Relaxed structures: VPd2

The outermost plane of Pd on both faces of a (100) film of VPd2 was replaced by Ni, Cu or Pt. The film has 27 atoms in its cell. They relaxed, at the in-plane lattice that an earlier step gave it.

A (100) film of VPd2, about 12 Å thick, relaxed in PBEsol:
27
Lattice="8.1859 0 0 0 3.7598 0 0 0 23.7989" pbc="T T F"
Pd 1.353 1.88 6.526
Pd 6.833 1.88 6.526
V 4.093 1.88 6.85
Pd 2.747 0 7.791
Pd 5.439 0 7.791
V 0 0 7.868
Pd 1.324 1.88 9.202
V 4.093 1.88 9.186
Pd 6.862 1.88 9.202
V 0 0 10.573
Pd 2.765 0 10.556
Pd 5.421 0 10.556
Pd 1.331 1.88 11.899
V 4.093 1.88 11.899
Pd 6.855 1.88 11.899
V 0 0 13.226
Pd 2.765 0 13.243
Pd 5.421 0 13.243
Pd 1.324 1.88 14.597
V 4.093 1.88 14.613
Pd 6.862 1.88 14.597
V 0 0 15.931
Pd 2.747 0 16.008
Pd 5.439 0 16.008
V 4.093 1.88 16.949
Pd 1.353 1.88 17.273
Pd 6.833 1.88 17.273

A (100) film of VPd2, about 12 Å thick, relaxed in r2SCAN:
27
Lattice="8.1859 0 0 0 3.7598 0 0 0 23.7989" pbc="T T F"
Pd 1.353 1.88 6.445
Pd 6.833 1.88 6.445
V 4.093 1.88 6.788
Pd 2.743 0 7.737
Pd 5.442 0 7.737
V 0 0 7.839
V 4.093 1.88 9.132
Pd 1.327 1.88 9.161
Pd 6.859 1.88 9.161
Pd 2.765 0 10.538
Pd 5.421 0 10.538
V 0 0 10.556
Pd 1.336 1.88 11.899
V 4.093 1.88 11.899
Pd 6.85 1.88 11.899
V 0 0 13.243
Pd 2.765 0 13.261
Pd 5.421 0 13.261
Pd 1.327 1.88 14.637
Pd 6.859 1.88 14.637
V 4.093 1.88 14.667
V 0 0 15.96
Pd 2.743 0 16.062
Pd 5.442 0 16.062
V 4.093 1.88 17.011
Pd 1.353 1.88 17.354
Pd 6.833 1.88 17.354

A (100) film of VPd2, about 12 Å thick, with Ni for the outermost Pd, relaxed in PBEsol:
27
Lattice="8.1859 0 0 0 3.7598 0 0 0 23.7474" pbc="T T F"
Ni 1.217 1.88 6.721
Ni 6.969 1.88 6.721
V 4.093 1.88 6.831
V 0 0 7.729
Pd 2.717 0 7.702
Pd 5.469 0 7.702
Pd 1.339 1.88 9.198
V 4.093 1.88 9.152
Pd 6.847 1.88 9.198
Pd 2.766 0 10.518
Pd 5.419 0 10.518
V 0 0 10.556
Pd 1.331 1.88 11.874
V 4.093 1.88 11.874
Pd 6.854 1.88 11.874
V 0 0 13.191
Pd 2.766 0 13.229
Pd 5.419 0 13.229
Pd 1.339 1.88 14.55
Pd 6.847 1.88 14.55
V 4.093 1.88 14.595
V 0 0 16.019
Pd 2.717 0 16.046
Pd 5.469 0 16.046
V 4.093 1.88 16.917
Ni 1.217 1.88 17.026
Ni 6.969 1.88 17.026

A (100) film of VPd2, about 12 Å thick, with Ni for the outermost Pd, relaxed in r2SCAN:
27
Lattice="8.1859 0 0 0 3.7598 0 0 0 23.7474" pbc="T T F"
Ni 1.207 1.88 6.66
Ni 6.979 1.88 6.66
V 4.093 1.88 6.759
Pd 2.716 0 7.636
Pd 5.469 0 7.636
V 0 0 7.675
V 4.093 1.88 9.095
Pd 1.342 1.88 9.159
Pd 6.844 1.88 9.159
Pd 2.768 0 10.499
Pd 5.418 0 10.499
V 0 0 10.565
Pd 1.338 1.88 11.874
V 4.093 1.88 11.874
Pd 6.848 1.88 11.874
V 0 0 13.182
Pd 2.768 0 13.248
Pd 5.418 0 13.248
Pd 1.342 1.88 14.588
Pd 6.844 1.88 14.588
V 4.093 1.88 14.653
V 0 0 16.073
Pd 2.716 0 16.112
Pd 5.469 0 16.112
V 4.093 1.88 16.989
Ni 1.207 1.88 17.088
Ni 6.979 1.88 17.088

A (100) film of VPd2, about 12 Å thick, with Cu for the outermost Pd, relaxed in PBEsol:
27
Lattice="8.1859 0 0 0 3.7598 0 0 0 23.7474" pbc="T T F"
Cu 1.256 1.88 6.618
Cu 6.93 1.88 6.618
V 4.093 1.88 6.856
Pd 2.69 0 7.684
Pd 5.495 0 7.684
V 0 0 7.892
Pd 1.338 1.88 9.179
V 4.093 1.88 9.159
Pd 6.848 1.88 9.179
Pd 2.767 0 10.516
Pd 5.419 0 10.516
V 0 0 10.569
Pd 1.334 1.88 11.874
V 4.093 1.88 11.874
Pd 6.852 1.88 11.874
V 0 0 13.179
Pd 2.767 0 13.231
Pd 5.419 0 13.231
Pd 1.338 1.88 14.568
V 4.093 1.88 14.588
Pd 6.848 1.88 14.568
V 0 0 15.855
Pd 2.69 0 16.064
Pd 5.495 0 16.064
V 4.093 1.88 16.891
Cu 1.256 1.88 17.129
Cu 6.93 1.88 17.129

A (100) film of VPd2, about 12 Å thick, with Cu for the outermost Pd, relaxed in r2SCAN:
27
Lattice="8.1859 0 0 0 3.7598 0 0 0 23.7474" pbc="T T F"
Cu 1.245 1.88 6.543
Cu 6.941 1.88 6.543
V 4.093 1.88 6.784
Pd 2.685 0 7.608
Pd 5.501 0 7.608
V 0 0 7.822
Pd 1.343 1.88 9.137
V 4.093 1.88 9.101
Pd 6.843 1.88 9.137
Pd 2.767 0 10.496
Pd 5.418 0 10.496
V 0 0 10.572
Pd 1.339 1.88 11.874
V 4.093 1.88 11.874
Pd 6.847 1.88 11.874
V 0 0 13.176
Pd 2.767 0 13.251
Pd 5.418 0 13.251
Pd 1.343 1.88 14.61
V 4.093 1.88 14.646
Pd 6.843 1.88 14.61
V 0 0 15.925
Pd 2.685 0 16.139
Pd 5.501 0 16.139
V 4.093 1.88 16.964
Cu 1.245 1.88 17.204
Cu 6.941 1.88 17.204

A (100) film of VPd2, about 12 Å thick, with Pt for the outermost Pd, relaxed in PBEsol:
27
Lattice="8.1859 0 0 0 3.7598 0 0 0 23.7474" pbc="T T F"
Pt 1.33 1.88 6.514
Pt 6.856 1.88 6.514
V 4.093 1.88 6.795
V 0 0 7.612
Pd 2.758 0 7.751
Pd 5.428 0 7.751
Pd 1.334 1.88 9.209
V 4.093 1.88 9.153
Pd 6.852 1.88 9.209
V 0 0 10.532
Pd 2.766 0 10.53
Pd 5.42 0 10.53
Pd 1.324 1.88 11.874
V 4.093 1.88 11.874
Pd 6.862 1.88 11.874
V 0 0 13.216
Pd 2.766 0 13.218
Pd 5.42 0 13.218
Pd 1.334 1.88 14.539
Pd 6.852 1.88 14.539
V 4.093 1.88 14.594
Pd 2.758 0 15.997
Pd 5.428 0 15.997
V 0 0 16.135
V 4.093 1.88 16.952
Pt 1.33 1.88 17.233
Pt 6.856 1.88 17.233

A (100) film of VPd2, about 12 Å thick, with Pt for the outermost Pd, relaxed in r2SCAN:
27
Lattice="8.1859 0 0 0 3.7598 0 0 0 23.7474" pbc="T T F"
Pt 1.332 1.88 6.426
Pt 6.854 1.88 6.426
V 4.093 1.88 6.736
V 0 0 7.529
Pd 2.753 0 7.693
Pd 5.433 0 7.693
V 4.093 1.88 9.099
Pd 1.334 1.88 9.172
Pd 6.852 1.88 9.172
V 0 0 10.523
Pd 2.765 0 10.512
Pd 5.421 0 10.512
Pd 1.329 1.88 11.874
V 4.093 1.88 11.874
Pd 6.857 1.88 11.874
V 0 0 13.225
Pd 2.765 0 13.235
Pd 5.421 0 13.235
Pd 1.334 1.88 14.576
V 4.093 1.88 14.648
Pd 6.852 1.88 14.576
Pd 2.753 0 16.054
Pd 5.433 0 16.054
V 0 0 16.218
V 4.093 1.88 17.012
Pt 1.332 1.88 17.321
Pt 6.854 1.88 17.321
